Computed properties of Ga3AlAs2Sb2 (Pmm2)

The starting structure is that of GaSb (F-43m), with 1/4 of the Ga replaced by Al and 1/2 of the Sb replaced by As in one ordered arrangement.

PBEsol: plane-wave DFT (VASP), gave the structure
HSE06@PBE: hybrid DFT (GPAW), at the PBEsol geometry
PET-OMAD-S: machine-learned potential, relaxed for itself
r2SCAN+D3(BJ): meta-GGA DFT (GPAW), at the PBEsol geometry

Computing times, on virtual CPUs of a shared server
Method | k-points | One run
PBEsol (VASP) | 6×6×2 | not given
r2SCAN+D3(BJ) (GPAW) | 6×6×2 | 4.8 min on 4 CPUs
HSE06@PBE (GPAW) | 4×4×1 | 81 s on 2 CPUs
PET-OMAD-S | n/a | under 1 s on 1 CPU
One run is the wall time to compute the 8-atom cell from scratch, at fixed geometry with those k-points, plus any analysis of its bands, orbitals and charges, which differs between methods.

data_Ga3AlAs2Sb2
_symmetry_space_group_name_H-M 'Pmm2'
_symmetry_Int_Tables_number 25
_cell_length_a 4.177
_cell_length_b 4.178
_cell_length_c 11.783
_cell_angle_alpha 90
_cell_angle_beta 90
_cell_angle_gamma 90
loop_
_atom_site_label
_atom_site_fract_x
_atom_site_fract_y
_atom_site_fract_z
Al1 0 0 0.0098
Ga1 0.5 0.5 0.7405
Ga2 0 0 0.5086
Ga3 0.5 0.5 0.242
As1 0.5 0 0.6245
As2 0.5 0 0.1254
Sb1 0 0.5 0.8739
Sb2 0 0.5 0.3753

Al has 2 As at 2.49 and 2 Sb at 2.63 Å; Ga has 2 As at 2.50 and 2 Sb at 2.61 Å.

Property | Method and value
Band gap (eV) | PBEsol gives 0.07, HSE06@PBE gives 0.73, r2SCAN+D3(BJ) gives 0.48
Formation energy (eV/atom) | PBEsol gives −0.194, PET-OMAD-S gives −0.206
Volume per atom (Å³) | PBEsol gives 25.70, PET-OMAD-S gives 25.64
Bulk modulus (GPa) | PET-OMAD-S gives 55
Harmonic-mean electron mass (m_e) | r2SCAN+D3(BJ) gives 0.136
Harmonic-mean hole mass (m_e) | r2SCAN+D3(BJ) gives 0.11

The PBEsol gap is so narrow that the bands may be crossed or inverted.

At 0 K, PET-OMAD-S finds no imaginary vibration in a supercell of 32 atoms.